Relaxed structures: Ge2SiC

In Ge2SiC, every Ge atom was replaced by Sn or Pb. Each began in the structure of Ge2SiC, and the atoms and the lattice relaxed within its symmetry.

Sn2SiC (Cm), relaxed in r2SCAN (VASP) (doubtful: the result may have an error that comes from the set-up or the analysis):
{"group": "Cm", "cell": {"a": 12.45, "b": 3.827, "c": 7.033, "beta": 97.73}, "sites": [["C", "2a", 0.2624, 0, 0.7296], ["C", "2a", 0.4997, 0, 0.5596], ["Si", "2a", 0.4176, 0, 0.7754], ["Si", "2a", 0.4794, 0.5, 0.966], ["Sn", "2a", 0.1813, 0.5, 0.6039], ["Sn", "2a", 0.1864, 0, 0.992], ["Sn", "2a", 0.2519, 0.5, 0.2556], ["Sn", "2a", 0.4713, 0.5, 0.3679]]}

Sn2SiC (Cm), relaxed in PBEsol (Quantum ESPRESSO) (doubtful: the result may have an error that comes from the set-up or the analysis):
{"group": "Cm", "cell": {"a": 12.286, "b": 3.692, "c": 7.236, "beta": 96.34}, "sites": [["C", "2a", 0.2614, 0, 0.7309], ["C", "2a", 0.4992, 0, 0.5619], ["Si", "2a", 0.4175, 0, 0.7712], ["Si", "2a", 0.4713, 0.5, 0.9669], ["Sn", "2a", 0.1809, 0, 0.9846], ["Sn", "2a", 0.1811, 0.5, 0.6042], ["Sn", "2a", 0.2569, 0.5, 0.2609], ["Sn", "2a", 0.4816, 0.5, 0.3695]]}

Pb2SiC (Cm), unstable to distortion according to a learned potential, relaxed in r2SCAN (VASP) (doubtful: the result may have an error that comes from the set-up or the analysis):
{"group": "Cm", "cell": {"a": 11.755, "b": 3.674, "c": 8.962, "beta": 101.82}, "sites": [["C", "2a", 0.0264, 0.5, 0.4103], ["C", "2a", 0.2615, 0, 0.2535], ["Pb", "2a", 0.0005, 0, 0.5706], ["Pb", "2a", 0.1407, 0, 0.0192], ["Pb", "2a", 0.2201, 0.5, 0.3939], ["Pb", "2a", 0.2595, 0.5, 0.8021], ["Si", "2a", 0.4157, 0, 0.2333], ["Si", "2a", 0.4255, 0.5, 0.067]]}

Pb2SiC (Cm), unstable to distortion according to a learned potential, relaxed in PBEsol (Quantum ESPRESSO) (doubtful: the result may have an error that comes from the set-up or the analysis):
{"group": "Cm", "cell": {"a": 11.69, "b": 3.644, "c": 8.823, "beta": 102.05}, "sites": [["C", "2a", 0.0273, 0.5, 0.416], ["C", "2a", 0.2613, 0, 0.255], ["Pb", "2a", 0.0017, 0, 0.5794], ["Pb", "2a", 0.1407, 0, 0.0151], ["Pb", "2a", 0.2198, 0.5, 0.395], ["Pb", "2a", 0.2595, 0.5, 0.7909], ["Si", "2a", 0.4162, 0, 0.2351], ["Si", "2a", 0.4235, 0.5, 0.0636]]}
